Computed properties of Y3RuZn3Ge2 (P-62m)

This crystal was modelled from Y3RuGa3Ge2 (P-62m) by replacing Ga by Zn.

Method
We optimised the atoms and lattice with plane-wave r2SCAN in our DFT code, keeping the symmetry. For comparison we relaxed it with PBEsol (our DFT code) and the machine-learned potential PET-MAD-S 1.6.

Computing times, on virtual CPUs of a shared AMD EPYC server
Method | k-points | One run
r2SCAN (our DFT code) | 5×5×8 | 69 s on 1 CPU
PBEsol (our DFT code) | 5×5×8 | 39 s on 1 CPU
v2-sregTM (VASP) | 5×5×8 | not given
r2SCAN+SOC (our DFT code) | 5×5×8 | 2.9 min on 1 CPU
HSE06 (our DFT code) | 5×5×8 | 3.2 min on 6 CPUs
PET-MAD-S 1.6 | n/a | under 1 s on 1 CPU
One run is the wall time to compute the 9-atom cell from scratch, at fixed geometry with those k-points, plus any analysis of its bands, orbitals and charges, which differs between methods.

The density of states is a broadened average over interpolated bands, and can be 20% or more from the value at the Fermi level itself.

Structure
The crystal is hexagonal (P-62m). Its primitive cell in extended XYZ format, in Å:
9
Lattice="6.9373 0 0 -3.4687 6.0079 0 0 0 4.1946" pbc="T T T"
Zn -0.813 1.407 2.097
Zn 1.625 0 2.097
Zn 2.656 4.6 2.097
Ge 3.469 2.003 2.097
Ge 0 4.005 2.097
Y -2.066 3.579 0
Y 4.133 0 0
Y 1.402 2.429 0
Ru 0 0 0

Properties
Formation energy (eV/atom): r2SCAN gives −0.658, PBEsol gives −0.615, PET-MAD-S 1.6 gives −0.684
Volume per atom (Å³): r2SCAN gives 19.42, PBEsol gives 18.84, PET-MAD-S 1.6 gives 19.44
Bulk modulus (GPa): PBEsol gives 94, PET-MAD-S 1.6 gives 80
Density of states at E_F (states/eV per atom): r2SCAN gives 0.45, PBEsol gives 0.48
Shear modulus (GPa): PBEsol gives 51, PET-MAD-S 1.6 gives 52
Debye temperature from elasticity (K): PBEsol gives 339, PET-MAD-S 1.6 gives 342
Highest phonon at Γ (cm⁻¹): PBEsol gives 218, PET-MAD-S 1.6 gives 206

It has no band gap in r2SCAN. It has none in HSE06 either.

Stability
At 0 K, PBEsol finds no imaginary vibration at the zone centre.